Relaxed structures: SnSiGe2

One point defect at a time was put into SnSiGe2: Ge vacancy (site 1 of 6); Sn vacancy (site 1 of 3); Si interstitial. The perfect cell has 24 atoms. Its lattice was held, and the atoms relaxed.

SnSiGe2 (Pm), relaxed in r2SCAN:
{"group": "Pm", "cell": {"a": 7.154, "b": 4.129, "c": 10.124, "beta": 90.11}, "sites": [["Ge", "1a", 0.3359, 0, 0.6023], ["Ge", "1a", 0.9966, 0, 0.2315], ["Ge", "1b", 0.1694, 0.5, 0.158], ["Ge", "1b", 0.1838, 0.5, 0.9162], ["Ge", "1b", 0.5017, 0.5, 0.2386], ["Ge", "1b", 0.8339, 0.5, 0.5853], ["Si", "1a", 0.3381, 0, 0.8413], ["Si", "1a", 0.6478, 0, 0.9282], ["Si", "1a", 0.6617, 0, 0.1619], ["Sn", "1a", 0.0051, 0, 0.4946], ["Sn", "1b", 0.4973, 0.5, 0.4993], ["Sn", "1b", 0.8287, 0.5, 0.8427]]}

A neutral Ge vacancy (site 1 of 6) in SnSiGe2 (Pm), 24-atom cell, relaxed in r2SCAN:
23
Lattice="0 -8.2581 0 7.1536 -4.129 -0.0072 -0.0101 4.129 10.1244" pbc="T T T"
Si 2.391 -8.204 0.646
Si 2.391 -4.183 0.646
Ge 5.74 -6.194 0.701
Ge 5.842 -10.323 0.75
Si 4.632 -8.275 1.431
Si 4.632 -4.112 1.431
Sn 1.136 -2.065 1.43
Sn 1.181 -6.194 1.885
Ge 4.597 -8.21 3.86
Ge 4.597 -4.177 3.86
Ge 0.998 -2.065 4.042
Ge 3.449 -6.194 4.674
Sn 7.065 -8.466 4.857
Sn 7.065 -3.921 4.857
Sn 3.429 -2.065 4.891
Sn 3.438 -6.194 7.411
Ge 3.442 -2.065 7.549
Ge 7.088 -8.278 7.575
Ge 7.088 -4.109 7.575
Ge 5.944 -6.194 8.352
Si 2.256 -4.04 8.379
Ge 5.832 -2.065 8.372
Si 2.256 -0.089 8.379

A neutral Ge vacancy (site 1 of 6) in SnSiGe2 (Pm), 24-atom cell, relaxed in PBE:
23
Lattice="0 -8.3584 0 7.2407 -4.1792 -0.0092 -0.0131 4.1792 10.2396" pbc="T T T"
Si 2.425 -8.303 0.653
Ge 5.806 -6.269 0.717
Si 2.425 -4.235 0.653
Ge 5.906 -10.448 0.754
Si 4.681 -8.376 1.447
Si 4.681 -4.161 1.447
Sn 1.158 -2.09 1.442
Sn 1.199 -6.269 1.903
Ge 4.652 -8.302 3.904
Ge 4.652 -4.236 3.904
Ge 1.007 -2.09 4.087
Ge 3.441 -6.269 4.718
Sn 7.165 -8.589 4.901
Sn 7.165 -3.948 4.901
Sn 3.473 -2.09 4.94
Sn 3.467 -6.269 7.501
Ge 3.48 -2.09 7.637
Ge 7.182 -8.382 7.66
Ge 7.182 -4.156 7.66
Ge 6.015 -6.269 8.434
Si 2.284 -4.088 8.485
Ge 5.902 -2.09 8.47
Si 2.284 -0.092 8.485

A neutral Sn vacancy (site 1 of 3) in SnSiGe2 (Pm), 24-atom cell, relaxed in r2SCAN:
23
Lattice="0 -8.2581 0 7.1536 -4.129 -0.0072 -0.0101 4.129 10.1244" pbc="T T T"
Si 2.515 -8.258 0.716
Ge 5.873 -10.311 0.816
Ge 5.873 -6.205 0.816
Si 2.469 -4.129 0.796
Si 4.737 -8.258 1.58
Si 4.731 -4.129 1.566
Sn 1.223 -6.236 1.705
Sn 1.223 -2.023 1.705
Ge 4.802 -8.258 4.017
Ge 4.833 -4.129 3.996
Ge 0.971 -6.6 4.346
Ge 0.971 -1.658 4.346
Sn 3.524 -6.212 5.002
Sn 0.07 -4.129 5.027
Sn 3.524 -2.046 5.002
Ge 3.58 -6.189 7.673
Ge 0.052 -4.129 7.709
Ge 3.58 -2.069 7.673
Ge 0.088 0 7.807
Ge 5.973 -6.197 8.453
Si 2.426 -4.129 8.473
Ge 5.973 -2.061 8.453
Si 2.454 0 8.503

A neutral Sn vacancy (site 1 of 3) in SnSiGe2 (Pm), 24-atom cell, relaxed in PBE:
23
Lattice="0 -8.3584 0 7.2407 -4.1792 -0.0092 -0.0131 4.1792 10.2396" pbc="T T T"
Si 2.547 -8.358 0.723
Ge 5.958 -10.436 0.819
Ge 5.958 -6.281 0.819
Si 2.537 -4.179 0.838
Si 4.79 -8.358 1.585
Si 4.817 -4.179 1.605
Sn 1.259 -6.31 1.754
Sn 1.259 -2.048 1.754
Ge 4.816 -8.358 4.05
Ge 5.149 -4.179 4.072
Ge 0.854 -6.833 4.414
Ge 0.854 -1.526 4.414
Sn 3.504 -6.209 5.001
Sn 0.108 -4.179 5.036
Sn 3.504 -2.149 5.001
Ge 3.6 -6.261 7.731
Ge 3.6 -2.098 7.731
Ge 0.071 -4.179 7.767
Ge 0.096 0 7.975
Ge 6.035 -6.285 8.528
Ge 6.035 -2.074 8.528
Si 2.455 -4.179 8.583
Si 2.503 0 8.637

A neutral Si interstitial in SnSiGe2 (Pm), 24-atom cell, relaxed in r2SCAN:
25
Lattice="0 -8.2581 0 7.1536 -4.129 -0.0072 -0.0101 4.129 10.1244" pbc="T T T"
Si 2.647 -8.258 0.628
Si 2.583 -4.129 0.596
Ge 5.908 -10.296 0.78
Ge 5.908 -6.22 0.78
Si 4.792 -8.258 1.481
Sn 1.321 -6.208 1.475
Si 4.801 -4.129 1.46
Sn 1.321 -2.05 1.475
Ge 4.865 -8.258 3.827
Ge 4.771 -4.129 3.879
Ge 1.179 -6.118 4.082
Ge 1.179 -2.14 4.082
Si 0.003 -4.129 4.628
Sn 3.629 -6.196 4.935
Sn 3.629 -2.062 4.935
Sn 7.135 -4.129 4.961
Sn 5.803 -8.258 6.795
Ge 3.549 -6.146 7.59
Ge 3.549 -2.112 7.59
Ge 0.125 0 7.63
Ge 5.933 -6.051 8.447
Si 2.458 -4.129 8.419
Ge 5.933 -2.207 8.447
Si 2.496 0 8.357
Ge 0.17 -4.129 9.119

A neutral Si interstitial in SnSiGe2 (Pm), 24-atom cell, relaxed in PBE:
25
Lattice="0 -8.3584 0 7.2407 -4.1792 -0.0092 -0.0131 4.1792 10.2396" pbc="T T T"
Si 2.689 -8.358 0.628
Si 2.624 -4.179 0.592
Ge 5.984 -10.424 0.788
Ge 5.984 -6.293 0.788
Si 4.851 -8.358 1.486
Sn 1.351 -6.283 1.485
Si 4.857 -4.179 1.467
Sn 1.351 -2.075 1.485
Ge 4.928 -8.358 3.86
Ge 4.82 -4.179 3.915
Ge 1.191 -6.189 4.127
Ge 1.191 -2.17 4.127
Si -0.005 -4.179 4.687
Sn 3.674 -6.275 4.995
Sn 7.216 -4.179 5.008
Sn 3.674 -2.084 4.995
Sn 5.843 -8.358 6.874
Ge 3.585 -6.21 7.687
Ge 3.585 -2.148 7.687
Ge 0.145 0 7.713
Ge 6.009 -6.121 8.534
Si 2.46 -4.179 8.522
Ge 6.009 -2.237 8.534
Si 2.542 0 8.452
Ge 0.145 -4.179 9.267
